Relaxed structures: Hf3Zr2S8Te2

Sheets with different numbers of (001) layers were taken from layered Hf3Zr2S8Te2, stacked as in the bulk. Indices refer to the conventional cell of the ordered crystal (Cm). Each sheet stands free in vacuum, and its atoms and in-plane lattice relaxed.

Hf3Zr2S8Te2 (Cm), relaxed in rVV10 (our DFT code):
{"group": "Cm", "cell": {"a": 32.341, "b": 3.739, "c": 6.246, "beta": 91.78}, "sites": [["Hf", "2a", 0.1005, 0.5, 0.9965], ["Hf", "2a", 0.3029, 0.5, 0.017], ["Hf", "2a", 0.4974, 0.5, 0.9832], ["S", "2a", 0.0335, 0.5, 0.2035], ["S", "2a", 0.1314, 0, 0.2232], ["S", "2a", 0.1671, 0.5, 0.7743], ["S", "2a", 0.267, 0, 0.7954], ["S", "2a", 0.337, 0, 0.2458], ["S", "2a", 0.3644, 0.5, 0.7725], ["S", "2a", 0.436, 0.5, 0.2292], ["S", "2a", 0.463, 0, 0.7552], ["Te", "2a", 0.0647, 0, 0.6815], ["Te", "2a", 0.2353, 0.5, 0.3196], ["Zr", "2a", 0.1995, 0, 0.002], ["Zr", "2a", 0.4002, 0, 0.0011]]}

Hf3Zr2S8Te2 (Cm), relaxed in r2SCAN+D3(BJ) (our DFT code):
{"group": "Cm", "cell": {"a": 32.029, "b": 3.713, "c": 6.263, "beta": 91.89}, "sites": [["Hf", "2a", 0.1004, 0.5, 0.9933], ["Hf", "2a", 0.3027, 0.5, 0.0182], ["Hf", "2a", 0.4978, 0.5, 0.9818], ["S", "2a", 0.0337, 0.5, 0.199], ["S", "2a", 0.131, 0, 0.2181], ["S", "2a", 0.1673, 0.5, 0.7791], ["S", "2a", 0.267, 0, 0.8002], ["S", "2a", 0.3371, 0, 0.2418], ["S", "2a", 0.3642, 0.5, 0.7777], ["S", "2a", 0.4363, 0.5, 0.224], ["S", "2a", 0.463, 0, 0.7592], ["Te", "2a", 0.0646, 0, 0.6862], ["Te", "2a", 0.2355, 0.5, 0.315], ["Zr", "2a", 0.1993, 0, 0.0052], ["Zr", "2a", 0.4003, 0, 0.0012]]}

A sheet of Hf3Zr2S8Te2 (Cm), 1 layer, relaxed in HSE06+D3 (VASP):
15
Lattice="16.0726 -0.0081 0 -0.426 3.6841 0 0 0 16.9815" pbc="T T F"
Te 2.12 0.245 6.479
S 14.736 1.704 6.983
S 5.167 2.464 7.136
S 11.372 3.182 7.108
S 8.492 0.982 7.251
Hf 2.975 2.211 8.414
Hf 15.595 3.67 8.36
Zr 12.697 1.468 8.491
Zr 6.322 0.731 8.562
Hf 9.371 2.95 8.609
S 0.824 1.962 9.718
S 4.081 0.472 9.832
S 13.589 3.438 9.869
S 10.642 1.231 9.991
Te 7.191 2.698 10.508

A sheet of Hf3Zr2S8Te2 (Cm), 1 layer, relaxed in rVV10 (our DFT code):
15
Lattice="16.289 0.001 0 -0.4296 3.7155 0 0 0 16.9815" pbc="T T F"
Te 2.143 0.248 6.456
S 14.938 1.727 6.972
S 5.222 2.486 7.105
S 11.536 3.217 7.077
S 8.604 0.995 7.214
Hf 3.017 2.232 8.445
Hf 15.794 3.709 8.383
Zr 6.412 0.741 8.527
Zr 12.866 1.488 8.491
Hf 9.508 2.982 8.589
S 0.84 1.98 9.755
S 4.158 0.481 9.862
S 13.763 3.474 9.901
S 10.781 1.247 10.004
Te 7.293 2.726 10.529

A sheet of Hf3Zr2S8Te2 (Cm), 1 layer, relaxed in r2SCAN+D3(BJ) (our DFT code):
15
Lattice="16.1457 -0.005 0 -0.4272 3.6947 0 0 0 16.9815" pbc="T T F"
Te 2.13 0.246 6.473
S 14.8 1.711 6.976
S 5.191 2.472 7.136
S 11.422 3.193 7.107
S 8.53 0.986 7.255
Hf 2.989 2.218 8.415
Hf 15.663 3.683 8.356
Zr 12.754 1.475 8.489
Zr 6.349 0.734 8.562
Hf 9.416 2.961 8.613
S 0.828 1.968 9.714
S 4.1 0.474 9.834
S 13.652 3.451 9.869
S 10.695 1.237 9.997
Te 7.228 2.708 10.516

A sheet of Hf3Zr2S8Te2 (Cm), 2 layers, relaxed in HSE06+D3 (VASP):
30
Lattice="16.0602 -0.0079 0 -0.4256 3.6809 0 0 0 23.2214" pbc="T T F"
Te 2.028 0.234 6.393
S 14.657 1.695 6.965
S 5.102 2.455 6.992
S 11.351 3.178 7.094
S 8.471 0.98 7.151
Hf 2.926 2.203 8.3
Hf 15.533 3.661 8.322
Zr 6.274 0.725 8.41
Zr 12.639 1.462 8.506
Hf 9.317 2.942 8.538
S 4.049 0.468 9.707
S 0.804 1.958 9.653
S 13.55 3.432 9.87
S 10.554 1.22 9.953
Te 7.103 2.686 10.37
Te 2.012 0.233 12.847
S 14.618 1.69 13.261
S 11.207 3.161 13.351
S 5.016 2.445 13.502
S 8.319 0.962 13.561
Zr 12.55 1.451 14.718
Hf 15.446 3.651 14.67
Hf 2.831 2.192 14.792
Zr 6.177 0.714 14.923
Hf 9.23 2.932 14.89
S 0.658 1.941 16.054
S 13.408 3.416 16.125
S 3.947 0.456 16.21
S 10.517 1.216 16.253
Te 7.092 2.685 16.84

A sheet of Hf3Zr2S8Te2 (Cm), 2 layers, relaxed in rVV10 (our DFT code):
30
Lattice="16.2807 0.0007 0 -0.4295 3.7141 0 0 0 23.2214" pbc="T T F"
Te 2.017 0.233 6.431
S 5.146 2.477 7.004
S 14.835 1.715 7.056
S 8.594 0.994 7.19
S 11.517 3.214 7.179
Zr 6.356 0.735 8.419
Hf 2.96 2.224 8.377
Hf 15.716 3.699 8.434
Zr 12.795 1.48 8.634
Hf 9.443 2.974 8.613
S 4.117 0.476 9.785
S 0.821 1.977 9.763
S 13.726 3.469 10.022
S 10.672 1.234 10.078
Te 7.171 2.711 10.446
Te 2.066 0.239 12.773
S 14.847 1.717 13.142
S 11.373 3.197 13.198
S 8.429 0.975 13.445
S 5.08 2.469 13.42
Zr 12.737 1.473 14.591
Hf 15.659 3.693 14.604
Zr 6.277 0.726 14.84
Hf 2.883 2.215 14.781
Hf 9.385 2.967 14.777
S 0.665 1.959 16.019
S 13.581 3.452 16.043
S 4.036 0.467 16.197
S 10.683 1.235 16.161
Te 7.229 2.718 16.797

A sheet of Hf3Zr2S8Te2 (Cm), 2 layers, relaxed in r2SCAN+D3(BJ) (our DFT code):
30
Lattice="16.1338 -0.0046 0 -0.4268 3.691 0 0 0 23.2214" pbc="T T F"
Te 2.018 0.233 6.45
S 14.708 1.701 7.044
S 5.116 2.462 7.034
S 8.517 0.985 7.214
S 11.408 3.189 7.181
Hf 2.936 2.21 8.355
Hf 15.592 3.673 8.397
Zr 6.298 0.728 8.45
Zr 12.69 1.467 8.604
Hf 9.358 2.952 8.611
S 0.811 1.964 9.719
S 4.07 0.471 9.76
S 10.591 1.225 10.041
S 13.614 3.444 9.965
Te 7.123 2.694 10.423
Te 2.034 0.235 12.799
S 14.7 1.7 13.177
S 11.259 3.172 13.254
S 5.036 2.453 13.445
S 8.356 0.966 13.49
Zr 12.614 1.459 14.619
Hf 15.518 3.665 14.604
Hf 2.849 2.2 14.754
Hf 9.283 2.944 14.813
Zr 6.21 0.718 14.862
S 0.657 1.946 15.996
S 13.464 3.427 16.04
S 3.977 0.46 16.168
S 10.581 1.224 16.171
Te 7.147 2.697 16.779
